Relaxed structures: Mg2Ge2P3As

A uniaxial stress strained Mg2Ge2P3As along [001]. Positive strain is tensile. Indices refer to the conventional cell of the ordered crystal (Pm). The atoms and the rest of the lattice relaxed, so that the only stress is the imposed one.

Mg2Ge2P3As (Pm), relaxed in r2SCAN:
{"group": "Pm", "cell": {"a": 6.85, "b": 8.121, "c": 6.888, "beta": 106.94}, "sites": [["As", "1a", 0.3833, 0, 0.3721], ["As", "1b", 0.8823, 0.5, 0.8929], ["Ge", "1a", 0.476, 0, 0.7234], ["Ge", "1b", 0.0266, 0.5, 0.2809], ["Ge", "2c", 0.0052, 0.2444, 0.739], ["Mg", "1a", 0.9994, 0, 0.2556], ["Mg", "1b", 0.4719, 0.5, 0.7341], ["Mg", "2c", 0.4975, 0.2567, 0.2465], ["P", "1a", 0.8539, 0, 0.8557], ["P", "1b", 0.3655, 0.5, 0.3642], ["P", "2c", 0.3615, 0.2324, 0.8647], ["P", "2c", 0.8809, 0.266, 0.3849]]}

Mg2Ge2P3As (Pm), relaxed in PBEsol:
{"group": "Pm", "cell": {"a": 6.824, "b": 8.112, "c": 6.874, "beta": 106.67}, "sites": [["As", "1a", 0.3833, 0, 0.3686], ["As", "1b", 0.8833, 0.5, 0.896], ["Ge", "1a", 0.4761, 0, 0.7221], ["Ge", "1b", 0.0284, 0.5, 0.2822], ["Ge", "2c", 0.0024, 0.2441, 0.7404], ["Mg", "1a", 0.9974, 0, 0.2549], ["Mg", "1b", 0.472, 0.5, 0.7372], ["Mg", "2c", 0.4999, 0.2577, 0.2429], ["P", "1a", 0.852, 0, 0.856], ["P", "1b", 0.3695, 0.5, 0.367], ["P", "2c", 0.3598, 0.2315, 0.8636], ["P", "2c", 0.8815, 0.2663, 0.3857]]}

Mg2Ge2P3As (Pm), relaxed in r2SCAN0:
{"group": "Pm", "cell": {"a": 6.812, "b": 8.07, "c": 6.848, "beta": 106.81}, "sites": [["As", "1a", 0.3844, 0, 0.3729], ["As", "1b", 0.8828, 0.5, 0.8931], ["Ge", "1a", 0.4753, 0, 0.7229], ["Ge", "1b", 0.027, 0.5, 0.2813], ["Ge", "2c", 0.006, 0.2446, 0.7384], ["Mg", "1a", 0.0011, 0, 0.2566], ["Mg", "1b", 0.4715, 0.5, 0.7323], ["Mg", "2c", 0.4964, 0.2564, 0.2476], ["P", "1a", 0.8536, 0, 0.8551], ["P", "1b", 0.3648, 0.5, 0.3626], ["P", "2c", 0.3609, 0.2322, 0.8645], ["P", "2c", 0.8811, 0.2663, 0.3857]]}

Mg2Ge2P3As (Pm), relaxed in HSE06 (doubtful: the k-mesh, or the interpolation on it, may be too coarse):
{"group": "Pm", "cell": {"a": 6.855, "b": 8.106, "c": 6.893, "beta": 107.0}, "sites": [["As", "1a", 0.3827, 0, 0.3723], ["As", "1b", 0.8839, 0.5, 0.8931], ["Ge", "1a", 0.4764, 0, 0.7242], ["Ge", "1b", 0.0261, 0.5, 0.2807], ["Ge", "2c", 0.005, 0.2444, 0.7392], ["Mg", "1a", 0.9987, 0, 0.2548], ["Mg", "1b", 0.4723, 0.5, 0.7344], ["Mg", "2c", 0.4977, 0.2572, 0.2463], ["P", "1a", 0.8538, 0, 0.8543], ["P", "1b", 0.3652, 0.5, 0.3651], ["P", "2c", 0.3614, 0.2323, 0.8647], ["P", "2c", 0.8809, 0.2661, 0.385]]}

Mg2Ge2P3As (Pm), -1% uniaxial strain along [001], relaxed in r2SCAN:
{"group": "Pm", "cell": {"a": 6.819, "b": 8.155, "c": 6.842, "beta": 106.43}, "sites": [["As", "1a", 0.893, 0, 0.8818], ["As", "1b", 0.3698, 0.5, 0.3835], ["Ge", "1a", 0.2805, 0, 0.0269], ["Ge", "1b", 0.7234, 0.5, 0.4756], ["Ge", "2c", 0.7396, 0.2558, 0.0051], ["Mg", "1a", 0.7355, 0, 0.4717], ["Mg", "1b", 0.2559, 0.5, 0], ["Mg", "2c", 0.2476, 0.243, 0.4989], ["P", "1a", 0.3632, 0, 0.3653], ["P", "1b", 0.8558, 0.5, 0.8527], ["P", "2c", 0.3843, 0.2337, 0.8814], ["P", "2c", 0.8645, 0.2679, 0.3605]]}

Mg2Ge2P3As (Pm), -1% uniaxial strain along [001], relaxed in PBEsol:
{"group": "Pm", "cell": {"a": 6.806, "b": 8.147, "c": 6.818, "beta": 106.14}, "sites": [["As", "1a", 0.8955, 0, 0.8814], ["As", "1b", 0.3656, 0.5, 0.3834], ["Ge", "1a", 0.2816, 0, 0.0285], ["Ge", "1b", 0.7213, 0.5, 0.4751], ["Ge", "2c", 0.7416, 0.256, 0.0029], ["Mg", "1a", 0.7376, 0, 0.4705], ["Mg", "1b", 0.2552, 0.5, 0.9981], ["Mg", "2c", 0.2447, 0.242, 0.502], ["P", "1a", 0.3649, 0, 0.3689], ["P", "1b", 0.8557, 0.5, 0.8502], ["P", "2c", 0.3856, 0.2335, 0.8826], ["P", "2c", 0.8639, 0.2688, 0.3592]]}

Mg2Ge2P3As (Pm), -1% uniaxial strain along [001], relaxed in r2SCAN0:
{"group": "Pm", "cell": {"a": 6.781, "b": 8.101, "c": 6.805, "beta": 106.32}, "sites": [["As", "1a", 0.8932, 0, 0.8823], ["As", "1b", 0.3708, 0.5, 0.3847], ["Ge", "1a", 0.2808, 0, 0.0273], ["Ge", "1b", 0.723, 0.5, 0.4748], ["Ge", "2c", 0.7389, 0.2557, 0.0059], ["Mg", "1a", 0.7337, 0, 0.4713], ["Mg", "1b", 0.2568, 0.5, 0.0018], ["Mg", "2c", 0.2487, 0.2433, 0.4977], ["P", "1a", 0.3617, 0, 0.3647], ["P", "1b", 0.8552, 0.5, 0.8524], ["P", "2c", 0.3849, 0.2335, 0.8815], ["P", "2c", 0.8643, 0.268, 0.3599]]}

Mg2Ge2P3As (Pm), -1% uniaxial strain along [001], relaxed in HSE06 (doubtful: the k-mesh, or the interpolation on it, may be too coarse):
{"group": "Pm", "cell": {"a": 6.824, "b": 8.139, "c": 6.845, "beta": 106.5}, "sites": [["As", "1a", 0.893, 0, 0.8828], ["As", "1b", 0.37, 0.5, 0.3833], ["Ge", "1a", 0.2804, 0, 0.0266], ["Ge", "1b", 0.7239, 0.5, 0.4758], ["Ge", "2c", 0.7396, 0.2559, 0.0051], ["Mg", "1a", 0.7354, 0, 0.4715], ["Mg", "1b", 0.2555, 0.5, 0.9998], ["Mg", "2c", 0.2477, 0.2425, 0.4988], ["P", "1a", 0.3638, 0, 0.3651], ["P", "1b", 0.8547, 0.5, 0.8527], ["P", "2c", 0.3843, 0.2337, 0.8814], ["P", "2c", 0.8646, 0.268, 0.3604]]}

Mg2Ge2P3As (Pm), -2% uniaxial strain along [001], relaxed in r2SCAN:
{"group": "Pm", "cell": {"a": 6.75, "b": 8.192, "c": 6.83, "beta": 105.86}, "sites": [["As", "1a", 0.8931, 0, 0.8812], ["As", "1b", 0.3676, 0.5, 0.3841], ["Ge", "1a", 0.2802, 0, 0.0273], ["Ge", "1b", 0.7235, 0.5, 0.4751], ["Ge", "2c", 0.7402, 0.256, 0.0048], ["Mg", "1a", 0.7371, 0, 0.4712], ["Mg", "1b", 0.2562, 0.5, 0.0009], ["Mg", "2c", 0.2486, 0.2427, 0.5002], ["P", "1a", 0.3623, 0, 0.3654], ["P", "1b", 0.8559, 0.5, 0.8514], ["P", "2c", 0.3835, 0.2335, 0.8821], ["P", "2c", 0.8643, 0.2682, 0.3592]]}

Mg2Ge2P3As (Pm), -2% uniaxial strain along [001], relaxed in PBEsol:
{"group": "Pm", "cell": {"a": 6.737, "b": 8.201, "c": 6.804, "beta": 105.6}, "sites": [["As", "1a", 0.8945, 0, 0.8804], ["As", "1b", 0.3629, 0.5, 0.3832], ["Ge", "1a", 0.2806, 0, 0.0277], ["Ge", "1b", 0.7211, 0.5, 0.4751], ["Ge", "2c", 0.7427, 0.2563, 0.0037], ["Mg", "1a", 0.7381, 0, 0.4696], ["Mg", "1b", 0.2559, 0.5, 0.9979], ["Mg", "2c", 0.2471, 0.2421, 0.5027], ["P", "1a", 0.3623, 0, 0.3678], ["P", "1b", 0.8557, 0.5, 0.8495], ["P", "2c", 0.3853, 0.2333, 0.8832], ["P", "2c", 0.864, 0.269, 0.3595]]}

Mg2Ge2P3As (Pm), -2% uniaxial strain along [001], relaxed in r2SCAN0:
{"group": "Pm", "cell": {"a": 6.713, "b": 8.135, "c": 6.795, "beta": 105.77}, "sites": [["As", "1a", 0.8933, 0, 0.8818], ["As", "1b", 0.3689, 0.5, 0.3854], ["Ge", "1a", 0.2805, 0, 0.0276], ["Ge", "1b", 0.7233, 0.5, 0.4744], ["Ge", "2c", 0.7394, 0.2559, 0.0056], ["Mg", "1a", 0.7354, 0, 0.471], ["Mg", "1b", 0.2571, 0.5, 0.0027], ["Mg", "2c", 0.2497, 0.2429, 0.499], ["P", "1a", 0.3609, 0, 0.3646], ["P", "1b", 0.8554, 0.5, 0.8511], ["P", "2c", 0.384, 0.2333, 0.882], ["P", "2c", 0.864, 0.2682, 0.3586]]}

Mg2Ge2P3As (Pm), -3% uniaxial strain along [001], relaxed in r2SCAN:
{"group": "Pm", "cell": {"a": 6.682, "b": 8.234, "c": 6.815, "beta": 105.26}, "sites": [["As", "1a", 0.8932, 0, 0.8807], ["As", "1b", 0.3654, 0.5, 0.3849], ["Ge", "1a", 0.28, 0, 0.0276], ["Ge", "1b", 0.7236, 0.5, 0.4747], ["Ge", "2c", 0.7408, 0.2563, 0.0045], ["Mg", "1a", 0.7386, 0, 0.4708], ["Mg", "1b", 0.2568, 0.5, 0.0016], ["Mg", "2c", 0.2497, 0.2424, 0.5013], ["P", "1a", 0.3611, 0, 0.3655], ["P", "1b", 0.8561, 0.5, 0.8501], ["P", "2c", 0.3829, 0.2332, 0.8827], ["P", "2c", 0.8639, 0.2684, 0.3581]]}

Mg2Ge2P3As (Pm), -3% uniaxial strain along [001], relaxed in PBEsol:
{"group": "Pm", "cell": {"a": 6.669, "b": 8.251, "c": 6.786, "beta": 104.97}, "sites": [["As", "1a", 0.8945, 0, 0.8799], ["As", "1b", 0.3603, 0.5, 0.3843], ["Ge", "1a", 0.2806, 0, 0.028], ["Ge", "1b", 0.7211, 0.5, 0.4749], ["Ge", "2c", 0.7434, 0.2565, 0.003], ["Mg", "1a", 0.7396, 0, 0.4691], ["Mg", "1b", 0.2567, 0.5, 0.9989], ["Mg", "2c", 0.2483, 0.2419, 0.5038], ["P", "1a", 0.3608, 0, 0.368], ["P", "1b", 0.8561, 0.5, 0.8484], ["P", "2c", 0.3845, 0.233, 0.8838], ["P", "2c", 0.8634, 0.2693, 0.3582]]}

Mg2Ge2P3As (Pm), -3% uniaxial strain along [001], relaxed in r2SCAN0:
{"group": "Pm", "cell": {"a": 6.644, "b": 8.166, "c": 6.785, "beta": 105.16}, "sites": [["As", "1a", 0.8937, 0, 0.8811], ["As", "1b", 0.3668, 0.5, 0.3864], ["Ge", "1a", 0.2803, 0, 0.0284], ["Ge", "1b", 0.7235, 0.5, 0.4735], ["Ge", "2c", 0.7399, 0.2561, 0.005], ["Mg", "1a", 0.7371, 0, 0.4703], ["Mg", "1b", 0.2573, 0.5, 0.004], ["Mg", "2c", 0.2502, 0.2426, 0.5008], ["P", "1a", 0.3602, 0, 0.3651], ["P", "1b", 0.8556, 0.5, 0.8493], ["P", "2c", 0.3833, 0.233, 0.8828], ["P", "2c", 0.8639, 0.2685, 0.3568]]}

Mg2Ge2P3As (Pm), -3% uniaxial strain along [001], relaxed in HSE06:
{"group": "Pm", "cell": {"a": 6.686, "b": 8.217, "c": 6.823, "beta": 105.49}, "sites": [["As", "1a", 0.893, 0, 0.8805], ["As", "1b", 0.3643, 0.5, 0.3854], ["Ge", "1a", 0.2807, 0, 0.0276], ["Ge", "1b", 0.7229, 0.5, 0.474], ["Ge", "2c", 0.7412, 0.2565, 0.0052], ["Mg", "1a", 0.7367, 0, 0.4691], ["Mg", "1b", 0.2575, 0.5, 0.0024], ["Mg", "2c", 0.2505, 0.242, 0.5012], ["P", "1a", 0.36, 0, 0.3653], ["P", "1b", 0.8558, 0.5, 0.85], ["P", "2c", 0.3836, 0.2334, 0.8829], ["P", "2c", 0.8637, 0.2684, 0.3582]]}

Mg2Ge2P3As (Pm), -3% uniaxial strain along [001], other dimensions held, relaxed in r2SCAN:
{"group": "Pm", "cell": {"a": 6.682, "b": 8.121, "c": 6.833, "beta": 106.47}, "sites": [["As", "1a", 0.8916, 0, 0.8805], ["As", "1b", 0.3644, 0.5, 0.3825], ["Ge", "1a", 0.2797, 0, 0.0279], ["Ge", "1b", 0.7232, 0.5, 0.4744], ["Ge", "2c", 0.7409, 0.2563, 0.0046], ["Mg", "1a", 0.7404, 0, 0.4718], ["Mg", "1b", 0.2559, 0.5, 0.0008], ["Mg", "2c", 0.2503, 0.242, 0.5022], ["P", "1a", 0.3632, 0, 0.3655], ["P", "1b", 0.8555, 0.5, 0.8506], ["P", "2c", 0.3815, 0.2338, 0.882], ["P", "2c", 0.8649, 0.2681, 0.3588]]}

Mg2Ge2P3As (Pm), -3% uniaxial strain along [001], other dimensions held, relaxed in PBEsol:
{"group": "Pm", "cell": {"a": 6.668, "b": 8.112, "c": 6.807, "beta": 106.19}, "sites": [["As", "1a", 0.8937, 0, 0.879], ["As", "1b", 0.3579, 0.5, 0.3808], ["Ge", "1a", 0.2808, 0, 0.0292], ["Ge", "1b", 0.7191, 0.5, 0.4731], ["Ge", "2c", 0.7442, 0.2565, 0.0032], ["Mg", "1a", 0.7415, 0, 0.4697], ["Mg", "1b", 0.2549, 0.5, 0.9975], ["Mg", "2c", 0.2483, 0.2413, 0.5062], ["P", "1a", 0.3635, 0, 0.3686], ["P", "1b", 0.8549, 0.5, 0.8472], ["P", "2c", 0.3842, 0.2336, 0.8841], ["P", "2c", 0.8647, 0.2692, 0.3584]]}

Mg2Ge2P3As (Pm), -3% uniaxial strain along [001], other dimensions held, relaxed in r2SCAN0:
{"group": "Pm", "cell": {"a": 6.644, "b": 8.067, "c": 6.797, "beta": 106.36}, "sites": [["As", "1a", 0.8919, 0, 0.881], ["As", "1b", 0.3658, 0.5, 0.3842], ["Ge", "1a", 0.2799, 0, 0.0284], ["Ge", "1b", 0.7231, 0.5, 0.4736], ["Ge", "2c", 0.74, 0.2562, 0.0051], ["Mg", "1a", 0.739, 0, 0.4714], ["Mg", "1b", 0.2566, 0.5, 0.003], ["Mg", "2c", 0.2512, 0.2422, 0.5011], ["P", "1a", 0.3621, 0, 0.365], ["P", "1b", 0.8552, 0.5, 0.8503], ["P", "2c", 0.3818, 0.2336, 0.882], ["P", "2c", 0.8648, 0.2682, 0.3579]]}

Mg2Ge2P3As (Pm), -3% uniaxial strain along [001], other dimensions held, relaxed in HSE06:
{"group": "Pm", "cell": {"a": 6.686, "b": 8.106, "c": 6.838, "beta": 106.52}, "sites": [["As", "1a", 0.8915, 0, 0.8797], ["As", "1b", 0.3639, 0.5, 0.3841], ["Ge", "1a", 0.2805, 0, 0.0282], ["Ge", "1b", 0.7223, 0.5, 0.4736], ["Ge", "2c", 0.7409, 0.2565, 0.0055], ["Mg", "1a", 0.7373, 0, 0.4692], ["Mg", "1b", 0.2574, 0.5, 0.0029], ["Mg", "2c", 0.2514, 0.2417, 0.5015], ["P", "1a", 0.3613, 0, 0.3651], ["P", "1b", 0.8561, 0.5, 0.8508], ["P", "2c", 0.3823, 0.234, 0.8821], ["P", "2c", 0.8648, 0.2679, 0.3587]]}
